Relaxed structures: HfZrSe2Te2

The amount of Bi in HfZrSe2Te2 was varied, by putting it in place of one Te atom (next to 3 Zr) in cells of 24 and 12 atoms. In each cell the atoms and the lattice relaxed.

HfZrSe2Te2 (P3m1), relaxed in r2SCAN+D3(BJ)-ATM:
{"group": "P3m1", "cell": {"a": 3.882, "c": 13.077}, "sites": [["Hf", "1a", 0, 0, 0.481], ["Se", "1b", "1/3", "2/3", 0.3698], ["Se", "1c", "2/3", "1/3", 0.1321], ["Te", "1b", "1/3", "2/3", 0.8773], ["Te", "1c", "2/3", "1/3", 0.6203], ["Zr", "1a", 0, 0, 0.0194]]}

Bi substituting for Te (next to 3 Zr) in HfZrSe2Te2 (P3m1), 12.5% Bi, relaxed in r2SCAN+D3(BJ):
{"group": "P3m1", "cell": {"a": 7.701, "c": 13.118}, "sites": [["Bi", "1a", 0, 0, 0.8623], ["Hf", "1b", "1/3", "2/3", 0.4798], ["Hf", "3d", 0.3332, 0.1666, 0.4807], ["Se", "1a", 0, 0, 0.369], ["Se", "1c", "2/3", "1/3", 0.1355], ["Se", "3d", 0.1672, 0.3344, 0.1345], ["Se", "3d", 0.5002, 0.0005, 0.3686], ["Te", "1c", "2/3", "1/3", 0.6207], ["Te", "3d", 0.0009, 0.5004, 0.8772], ["Te", "3d", 0.1669, 0.3338, 0.6203], ["Zr", "1b", "1/3", "2/3", 0.0207], ["Zr", "3d", 0.3339, 0.167, 0.0228]]}

Bi substituting for Te (next to 3 Zr) in HfZrSe2Te2 (P3m1), 12.5% Bi, relaxed in PBE+D3(BJ):
{"group": "P3m1", "cell": {"a": 7.561, "c": 12.78}, "sites": [["Bi", "1a", 0, 0, 0.852], ["Hf", "1b", "1/3", "2/3", 0.4816], ["Hf", "3d", 0.3332, 0.1666, 0.4827], ["Se", "1a", 0, 0, 0.3643], ["Se", "1c", "2/3", "1/3", 0.1412], ["Se", "3d", 0.1667, 0.3334, 0.1391], ["Se", "3d", 0.5002, 0.0005, 0.3636], ["Te", "1c", "2/3", "1/3", 0.6297], ["Te", "3d", 0.0008, 0.5004, 0.8686], ["Te", "3d", 0.167, 0.334, 0.6293], ["Zr", "1b", "1/3", "2/3", 0.0193], ["Zr", "3d", 0.3357, 0.1678, 0.0206]]}

Bi substituting for Te (next to 3 Zr) in HfZrSe2Te2 (P3m1), 12.5% Bi, relaxed in r2SCAN+D3(BJ)-ATM:
{"group": "P3m1", "cell": {"a": 7.714, "c": 13.204}, "sites": [["Bi", "1a", 0, 0, 0.8633], ["Hf", "1b", "1/3", "2/3", 0.4797], ["Hf", "3d", 0.3332, 0.1666, 0.4806], ["Se", "1a", 0, 0, 0.3697], ["Se", "1c", "2/3", "1/3", 0.1347], ["Se", "3d", 0.1672, 0.3344, 0.1337], ["Se", "3d", 0.5002, 0.0005, 0.3693], ["Te", "1c", "2/3", "1/3", 0.6196], ["Te", "3d", 0.0009, 0.5004, 0.8782], ["Te", "3d", 0.1669, 0.3338, 0.6192], ["Zr", "1b", "1/3", "2/3", 0.0208], ["Zr", "3d", 0.3339, 0.1669, 0.023]]}

Bi substituting for Te (next to 3 Zr) in HfZrSe2Te2 (P3m1), 25% Bi, relaxed in r2SCAN+D3(BJ):
12
Lattice="1.9098 -3.308 0 -3.8197 0 0 0 0 -26.6057" pbc="T T T"
Te -1.91 -1.103 -24.956
Te 0 -2.205 -21.627
Hf 0 0 -19.781
Se -1.91 -1.103 -18.299
Se 0 -2.205 -15.233
Zr 0 0 -13.757
Bi -1.91 -1.103 -11.508
Te 0 -2.205 -8.125
Hf 0 0 -6.277
Se -1.91 -1.103 -4.795
Se 0 -2.205 -1.739
Zr 0 0 -0.234

Bi substituting for Te (next to 3 Zr) in HfZrSe2Te2 (P3m1), 25% Bi, relaxed in PBE+D3(BJ):
12
Lattice="1.874 -3.2459 0 -3.748 0 0 0 0 -26.0082" pbc="T T T"
Te -1.874 -1.082 -24.296
Te 0 -2.164 -21.25
Hf 0 0 -19.355
Se -1.874 -1.082 -17.823
Se 0 -2.164 -14.949
Zr 0 0 -13.419
Bi -1.874 -1.082 -11.136
Te 0 -2.164 -8.053
Hf 0 0 -6.158
Se -1.874 -1.082 -4.625
Se 0 -2.164 -1.766
Zr 0 0 -0.214

Bi substituting for Te (next to 3 Zr) in HfZrSe2Te2 (P3m1), 25% Bi, relaxed in r2SCAN+D3(BJ)-ATM:
12
Lattice="1.913 -3.3134 0 -3.8259 0 0 0 0 -26.7861" pbc="T T T"
Te -1.913 -1.104 -25.138
Te 0 -2.209 -21.761
Hf 0 0 -19.916
Se -1.913 -1.104 -18.436
Se 0 -2.209 -15.326
Zr 0 0 -13.853
Bi -1.913 -1.104 -11.602
Te 0 -2.209 -8.165
Hf 0 0 -6.317
Se -1.913 -1.104 -4.837
Se 0 -2.209 -1.738
Zr 0 0 -0.235
